Trigonal P2S3 from first principles

This crystal was derived from V2S3 (R-3) by replacing V by P.

GPAW relaxed the cell in PBEsol, with GPAW's PBE PAW data sets, plane waves to 650 eV, Gaussian smearing of 0.1 eV. A copy was also relaxed with the machine-learned potential PET-OMat-S.

Computing times, on virtual CPUs of a shared Intel Xeon server
Method | k-points | One run
PBEsol (GPAW) | 7×7×7 | 2.1 min on 6 CPUs
r2SCAN (VASP) | 7×7×7 | not given
HSE06 (VASP) | 6×6×6 | not given
PET-OMat-S | n/a | under 1 s on 1 CPU
One run is the wall time to compute the 10-atom cell from scratch, at fixed geometry with those k-points, plus any analysis of its bands, orbitals and charges, which differs between methods. HSE06 (VASP) takes its exact exchange from every second k-point along each axis.

A machine-learned potential finds that this structure, once disturbed, distorts and gains at least 234 meV per atom. The formation energy's elemental references include orthorhombic P and the S8 molecule.

The crystal is trigonal (R-3). Its primitive cell in JSON:
{"lattice_angstrom": [[3.0513, 1.7617, 6.124], [-3.0513, 1.7617, 6.124], [0.0, -3.5233, 6.124]], "species": ["S", "S", "S", "S", "S", "S", "P", "P", "P", "P"], "fractional": [[0.8617, 0.2344, 0.6412], [0.1383, 0.7656, 0.3588], [0.2344, 0.6412, 0.8617], [0.7656, 0.3588, 0.1383], [0.6412, 0.8617, 0.2344], [0.3588, 0.1383, 0.7656], [0.0, 0.0, 0.0], [0.5, 0.5, 0.5], [0.8437, 0.8437, 0.8437], [0.1563, 0.1563, 0.1563]]}

Property | Method and value
Formation energy (eV/atom) | PBEsol gives 0.010, PET-OMat-S gives 0.111
Volume per atom (Å³) | PBEsol gives 19.75, PET-OMat-S gives 21.65
Bulk modulus (GPa) | PET-OMat-S gives 29

It has no band gap in PBEsol. It has none in HSE06 either.

At 0 K, PET-OMat-S finds it unstable, with imaginary vibration at the zone centre (down to 336i cm⁻¹).